Relaxed structures: SnS2

In SnS2, one Sn atom in 8 was replaced by B, Y or Rh. All runs used one cell of 24 atoms, in which the atoms and the lattice relaxed.

B substituting for Sn in SnS2 (P63mc), 1 in 8, spin-polarized, relaxed in r2SCAN+rVV10:
{"group": "P3m1", "cell": {"a": 7.244, "c": 12.08}, "sites": [["B", "1a", 0, 0, 0.8972], ["S", "1a", 0, 0, 0.3814], ["S", "1b", "1/3", "2/3", 0.1095], ["S", "1b", "1/3", "2/3", 0.627], ["S", "1c", "2/3", "1/3", 0.8777], ["S", "3d", 0.003, 0.5015, 0.3801], ["S", "3d", 0.1471, 0.2942, 0.8834], ["S", "3d", 0.3358, 0.1679, 0.6246], ["S", "3d", 0.3407, 0.1703, 0.133], ["Sn", "1c", "2/3", "1/3", 0.4997], ["Sn", "3d", 0.1668, 0.3336, 0.5036], ["Sn", "3d", 0.5101, 0.0201, 0.0112]]}

B substituting for Sn in SnS2 (P63mc), 1 in 8, spin-polarized, relaxed in rVV10:
{"group": "P3m1", "cell": {"a": 7.397, "c": 11.867}, "sites": [["B", "1a", 0, 0, 0.8941], ["S", "1a", 0, 0, 0.377], ["S", "1b", "1/3", "2/3", 0.1139], ["S", "1b", "1/3", "2/3", 0.6319], ["S", "1c", "2/3", "1/3", 0.8741], ["S", "3d", 0.0051, 0.5025, 0.3746], ["S", "3d", 0.1445, 0.289, 0.8798], ["S", "3d", 0.338, 0.169, 0.6277], ["S", "3d", 0.3399, 0.17, 0.1388], ["Sn", "1c", "2/3", "1/3", 0.4965], ["Sn", "3d", 0.1669, 0.3338, 0.5035], ["Sn", "3d", 0.5105, 0.0209, 0.0131]]}

Y substituting for Sn in SnS2 (P63mc), 1 in 8, relaxed in r2SCAN+rVV10:
{"group": "P3m1", "cell": {"a": 7.418, "c": 11.582}, "sites": [["S", "1a", 0, 0, 0.3746], ["S", "1b", "1/3", "2/3", 0.1262], ["S", "1b", "1/3", "2/3", 0.6236], ["S", "1c", "2/3", "1/3", 0.8748], ["S", "3d", 0.0003, 0.5002, 0.3743], ["S", "3d", 0.1743, 0.3485, 0.8728], ["S", "3d", 0.3338, 0.1669, 0.6242], ["S", "3d", 0.3502, 0.1751, 0.1292], ["Sn", "1c", "2/3", "1/3", 0.4985], ["Sn", "3d", 0.1665, 0.333, 0.4992], ["Sn", "3d", 0.5002, 0.0004, 0.0004], ["Y", "1a", 0, 0, 0.0021]]}

Y substituting for Sn in SnS2 (P63mc), 1 in 8, relaxed in rVV10:
{"group": "P3m1", "cell": {"a": 7.585, "c": 11.365}, "sites": [["S", "1a", 0, 0, 0.3697], ["S", "1b", "1/3", "2/3", 0.131], ["S", "1b", "1/3", "2/3", 0.6278], ["S", "1c", "2/3", "1/3", 0.87], ["S", "3d", 0.1723, 0.3445, 0.8704], ["S", "3d", 0.3337, 0.1669, 0.6286], ["S", "3d", 0.3493, 0.1746, 0.1329], ["S", "3d", 0.5, 0.0001, 0.369], ["Sn", "1c", "2/3", "1/3", 0.4979], ["Sn", "3d", 0.1667, 0.3334, 0.4986], ["Sn", "3d", 0.5001, 0.0002, 0], ["Y", "1a", 0, 0, 0.0049]]}

Rh substituting for Sn in SnS2 (P63mc), 1 in 8, relaxed in r2SCAN+rVV10:
{"group": "P3m1", "cell": {"a": 7.32, "c": 11.405}, "sites": [["Rh", "1a", 0, 0, 0.9916], ["S", "1a", 0, 0, 0.373], ["S", "1b", "1/3", "2/3", 0.1278], ["S", "1b", "1/3", "2/3", 0.6301], ["S", "1c", "2/3", "1/3", 0.8687], ["S", "3d", 0.1574, 0.3148, 0.8812], ["S", "3d", 0.3091, 0.1545, 0.116], ["S", "3d", 0.3314, 0.1657, 0.6303], ["S", "3d", 0.5006, 0.0012, 0.3736], ["Sn", "1c", "2/3", "1/3", 0.5031], ["Sn", "3d", 0.1664, 0.3327, 0.501], ["Sn", "3d", 0.502, 0.0039, 0.9998]]}

Rh substituting for Sn in SnS2 (P63mc), 1 in 8, relaxed in rVV10:
{"group": "P3m1", "cell": {"a": 7.482, "c": 11.228}, "sites": [["Rh", "1a", 0, 0, 0.9947], ["S", "1a", 0, 0, 0.368], ["S", "1b", "1/3", "2/3", 0.1334], ["S", "1b", "1/3", "2/3", 0.6338], ["S", "1c", "2/3", "1/3", 0.8651], ["S", "3d", 0.1561, 0.3121, 0.8785], ["S", "3d", 0.3083, 0.1541, 0.1202], ["S", "3d", 0.3311, 0.1656, 0.634], ["S", "3d", 0.5008, 0.0016, 0.3684], ["Sn", "1c", "2/3", "1/3", 0.5024], ["Sn", "3d", 0.1665, 0.333, 0.5], ["Sn", "3d", 0.5012, 0.0025, 0.9999]]}
